Computed properties of TiNbAlN (P-6m2)

This crystal was built from TiTaAlN (P-6m2) by replacing Ta by Nb.

Method
Structure relaxed by r2SCAN in our DFT code. Relaxed separately: the hybrid HSE06 (our DFT code) and PBEsol (our DFT code).

Computing times, on virtual CPUs of a shared AMD EPYC server
Method | k-points | One run
r2SCAN (our DFT code) | 13×13×3 | 36 s on 1 CPU
PBEsol (our DFT code) | 13×13×3 | 26 s on 1 CPU
MS-B86bl (VASP) | 13×13×3 | not given
MS2 (VASP) | 13×13×3 | not given
HSE06 (our DFT code) | 11×11×3 | 47 s on 4 CPUs
PBEsol+DMFT (w2dynamics) | 18×18×4 | not given
One run is the wall time to compute the 8-atom cell from scratch, at fixed geometry with those k-points, plus any analysis of its bands, orbitals and charges, which differs between methods. DMFT's k-points and times are for primitive cells, which can have fewer atoms, and one run covers its bands and all the iterations of its loop.

The resistivity is only the part that phonons cause in a perfect, ordered crystal, by the Boltzmann equation with harmonic phonons and no thermal expansion. In tests, half of 74 compounds measured 1.1 to 2 times r2SCAN's value, or 1.2 to 2.1 times PBEsol's, in part from their defects. A quarter measured more, carbides often several times as much, and a few about a third less than was computed. The mean over directions is the inverse of the mean conductivity, and is near a polycrystal's value. HSE06 tends to make a metal's bands too wide and its moments too large, so a GGA is often nearer to measurement. The density of states is a broadened average over interpolated bands, and can be 20% or more from the value at the Fermi level itself.

Properties
Property | r2SCAN | HSE06 | PBEsol
Formation energy (eV/atom) | −1.076 | −1.062 | −1.076
Volume per atom (Å³) | 13.57 | 13.42 | 13.38
Resistivity from phonons at 300 K (mean over directions), in μΩ cm | 25.3 | n/a | 23.3
Bulk modulus (GPa) | n/a | n/a | 181
Density of states at E_F (states/eV per atom) | 0.42 | 0.35 | 0.46
Shear modulus (GPa) | n/a | n/a | 118

It has no band gap in r2SCAN, and the states at the Fermi level are mainly Ti d and Nb d. It has none in HSE06 either. Dynamical mean-field theory (PBEsol+DMFT in w2dynamics; U = 3.1 eV and J = 0.48 eV on Nb d; U = 4.6 eV and J = 0.57 eV on Ti d; a static U of 6 eV on N p) describes the paramagnet at 600 K. Such results depend on U and J, and some true Mott insulators stay metals. The paramagnet is a Fermi liquid. It has a mass enhancement of 1.1 and no large unscreened d moment.

Stability
At 0 K, r2SCAN finds no imaginary vibration in a supercell of 400 atoms.

Structure
The crystal is hexagonal (P-6m2). Its primitive cell in fractional coordinates:
a, b, c = 3.002, 3.002, 13.908 Å; α, β, γ = 90°, 90°, 120°
N 0.6667 0.3333 0.2596
N 0.6667 0.3333 0.7404
Al 0 0 0
Al 0.3333 0.6667 0.5
Ti 0 0 0.3398
Ti 0 0 0.6602
Nb 0.3333 0.6667 0.1632
Nb 0.3333 0.6667 0.8368